Relaxed structures: Pb4SnSe3Te2

In Pb4SnSe3Te2, every Pb atom was replaced by Ge, Cd or Hg. Each began in the structure of Pb4SnSe3Te2, and the atoms and the lattice relaxed within its symmetry.

Pb4SnSe3Te2 (R3m), relaxed in LC-ωPBE:
{"group": "R3m", "cell": {"a": 4.412, "c": 54.047}, "sites": [["Pb", "3a", 0, 0, 0.2047], ["Pb", "3a", 0, 0, 0.3941], ["Pb", "3a", 0, 0, 0.6021], ["Pb", "3a", 0, 0, 0.7994], ["Se", "3a", 0, 0, 0.3016], ["Se", "3a", 0, 0, 0.6961], ["Se", "3a", 0, 0, 0.9039], ["Sn", "3a", 0, 0, 0.9983], ["Te", "3a", 0, 0, 0.0974], ["Te", "3a", 0, 0, 0.5026]]}

Ge4SnSe3Te2 (R3m), relaxed in r2SCAN:
{"group": "R3m", "cell": {"a": 4.089, "c": 54.412}, "sites": [["Ge", "3a", 0, 0, 0.1993], ["Ge", "3a", 0, 0, 0.3951], ["Ge", "3a", 0, 0, 0.5949], ["Ge", "3a", 0, 0, 0.7968], ["Se", "3a", 0, 0, 0.3007], ["Se", "3a", 0, 0, 0.7054], ["Se", "3a", 0, 0, 0.905], ["Sn", "3a", 0, 0, 0.995], ["Te", "3a", 0, 0, 0.1027], ["Te", "3a", 0, 0, 0.505]]}

Ge4SnSe3Te2 (R3m), relaxed in PBEsol:
{"group": "R3m", "cell": {"a": 4.076, "c": 50.842}, "sites": [["Ge", "3a", 0, 0, 0.2011], ["Ge", "3a", 0, 0, 0.4033], ["Ge", "3a", 0, 0, 0.604], ["Ge", "3a", 0, 0, 0.798], ["Se", "3a", 0, 0, 0.0965], ["Se", "3a", 0, 0, 0.2971], ["Se", "3a", 0, 0, 0.7016], ["Sn", "3a", 0, 0, 0.0036], ["Te", "3a", 0, 0, 0.4959], ["Te", "3a", 0, 0, 0.8989]]}

Cd4SnSe3Te2 (R3m), unstable to distortion according to a learned potential, relaxed in PBEsol:
{"group": "R3m", "cell": {"a": 4.134, "c": 50.431}, "sites": [["Cd", "3a", 0, 0, 0.1992], ["Cd", "3a", 0, 0, 0.4006], ["Cd", "3a", 0, 0, 0.6028], ["Cd", "3a", 0, 0, 0.7957], ["Se", "3a", 0, 0, 0.0973], ["Se", "3a", 0, 0, 0.3007], ["Se", "3a", 0, 0, 0.7026], ["Sn", "3a", 0, 0, 0.0017], ["Te", "3a", 0, 0, 0.4976], ["Te", "3a", 0, 0, 0.9017]]}

Hg4SnSe3Te2 (R3m), unstable to distortion according to a learned potential, relaxed in PBEsol:
{"group": "R3m", "cell": {"a": 4.137, "c": 50.718}, "sites": [["Hg", "3a", 0, 0, 0.2044], ["Hg", "3a", 0, 0, 0.3971], ["Hg", "3a", 0, 0, 0.5992], ["Hg", "3a", 0, 0, 0.8006], ["Se", "3a", 0, 0, 0.2995], ["Se", "3a", 0, 0, 0.6976], ["Se", "3a", 0, 0, 0.9032], ["Sn", "3a", 0, 0, 0.9982], ["Te", "3a", 0, 0, 0.0981], ["Te", "3a", 0, 0, 0.5021]]}

Cd4SnSe3Te2 (R3m), held on the lattice of Pb4SnSe3Te2, relaxed in r2SCAN:
{"group": "R3m", "cell": {"a": 4.447, "c": 54.457}, "sites": [["Cd", "3a", 0, 0, 0.2071], ["Cd", "3a", 0, 0, 0.4086], ["Cd", "3a", 0, 0, 0.6109], ["Cd", "3a", 0, 0, 0.8039], ["Se", "3a", 0, 0, 0.0903], ["Se", "3a", 0, 0, 0.2924], ["Se", "3a", 0, 0, 0.6961], ["Sn", "3a", 0, 0, 0.0048], ["Te", "3a", 0, 0, 0.4913], ["Te", "3a", 0, 0, 0.8947]]}

Cd4SnSe3Te2 (R3m), held on the lattice of Pb4SnSe3Te2, relaxed in PBEsol:
{"group": "R3m", "cell": {"a": 4.388, "c": 53.753}, "sites": [["Cd", "3a", 0, 0, 0.206], ["Cd", "3a", 0, 0, 0.4071], ["Cd", "3a", 0, 0, 0.6089], ["Cd", "3a", 0, 0, 0.8033], ["Se", "3a", 0, 0, 0.0913], ["Se", "3a", 0, 0, 0.2937], ["Se", "3a", 0, 0, 0.6965], ["Sn", "3a", 0, 0, 0.0035], ["Te", "3a", 0, 0, 0.4932], ["Te", "3a", 0, 0, 0.8965]]}
